Computed properties of BaVPO6 (P312)

This crystal was built from BaVAsO6 (P312) by replacing As by P.

Method
The geometry is from r2SCAN (our DFT code, 500 eV cutoff) under symmetry constraints. Single-point runs followed with G0W0@r2SCAN (VASP). Values from PBEsol (our DFT code) follow a separate relaxation.

Computing times, on virtual CPUs of a shared AMD EPYC server
Method | k-points | One run
r2SCAN (our DFT code) | 6×6×5 | 32 s on 1 CPU
PBEsol (our DFT code) | 6×6×5 | 22 s on 1 CPU
r2SCAN+D3(BJ) (our DFT code) | 6×6×5 | 19 s on 1 CPU
MS1 (VASP) | 6×6×5 | not given
B3PW91 (VASP) | 3×3×3 | not given
HSE06 (our DFT code) | 3×3×3 | 29 s on 1 CPU
G0W0@r2SCAN (VASP) | 4×4×3 | not given
evGW0@PBEsol (VASP) | 3×3×3 | not given
RPA@r2SCAN (VASP) | n/a | not given
G0W0+BSE (VASP) | 6×6×5 | not given
PBEsol+DMFT (w2dynamics) | 10×10×8 | not given
One run is the wall time to compute the 9-atom cell from scratch, at fixed geometry with those k-points, plus any analysis of its bands, orbitals and charges, which differs between methods. The time of a method with +BSE in its name includes its semilocal bands and screening, but not the run whose gap it borrows. The RPA's time for a cell covers about twenty starts of its program, on the primitive cell and several k-meshes, which count as one run. DMFT's k-points and times are for primitive cells, which can have fewer atoms, and one run covers its bands and all the iterations of its loop.

The G0W0@r2SCAN gap is rough, as its basis and k-mesh aren't fully converged. The formation energy's elemental references include orthorhombic P.

Properties
Property | r2SCAN | G0W0@r2SCAN | PBEsol
Band gap (eV) | 1.76 | 3.22 | 1.42
Formation energy (eV/atom) | −2.594 | n/a | −2.498
Volume per atom (Å³) | 12.88 | n/a | 12.75
Bulk modulus (GPa) | n/a | n/a | 123
Harmonic-mean electron mass (m_e) | 1.565 | n/a | 1.405
Harmonic-mean hole mass (m_e) | 1.39 | n/a | 1.31

In r2SCAN the gap is direct; the valence edge is mainly O p; the conduction edge is mainly V d. The self-consistent evGW0@PBEsol in the program VASP gives a band gap of 3.94 eV. Dynamical mean-field theory (PBEsol+DMFT in w2dynamics; U = 5.8 eV and J = 0.64 eV on V d; a static U of 8 eV on O p and 2 eV on P p) describes the paramagnet at 600 K. Such results depend on U and J, and a gap is typically 0.6 eV off. The paramagnet is an insulator, whose states are 2% V d just below the gap and 82% just above. It has a gap of about 2.0 eV and no large unscreened d moment. Excitons were added by the Bethe-Salpeter equation (G0W0+BSE, in VASP), on r2SCAN bands moved rigidly to the gap of G0W0@r2SCAN. In tests, such excitons' binding energies lay 10 to 90% above those of published calculations. The ions are held still. In a polar crystal their screening weakens the real binding, at times severalfold if it is well under 1 eV. In G0W0+BSE, the lowest direct exciton's binding energy is 1.11 eV. The binding energy counts from the smallest direct gap, and that exciton is dark or weak.

Stability
At 0 K, r2SCAN finds it unstable, with imaginary vibration at the zone centre (down to 104i cm⁻¹). The RPA's numerical error is about 5 meV per atom in a crystal with a clear gap and 15 in one without, or at times three times that, so it doesn't resolve smaller differences. In RPA@r2SCAN (VASP), at the r2SCAN geometry, this crystal's formation energy from the elements is −2.510 eV/atom.

Structure
data_BaVPO6
_symmetry_space_group_name_H-M 'P312'
_symmetry_Int_Tables_number 149
_cell_length_a 4.826
_cell_length_b 4.826
_cell_length_c 5.748
_cell_angle_alpha 90
_cell_angle_beta 90
_cell_angle_gamma 120
loop_
_atom_site_label
_atom_site_fract_x
_atom_site_fract_y
_atom_site_fract_z
O1 0.6198 0.0242 0.327
V1 0.3333 0.6667 0.5
P1 0.6667 0.3333 0.5
Ba1 0 0 0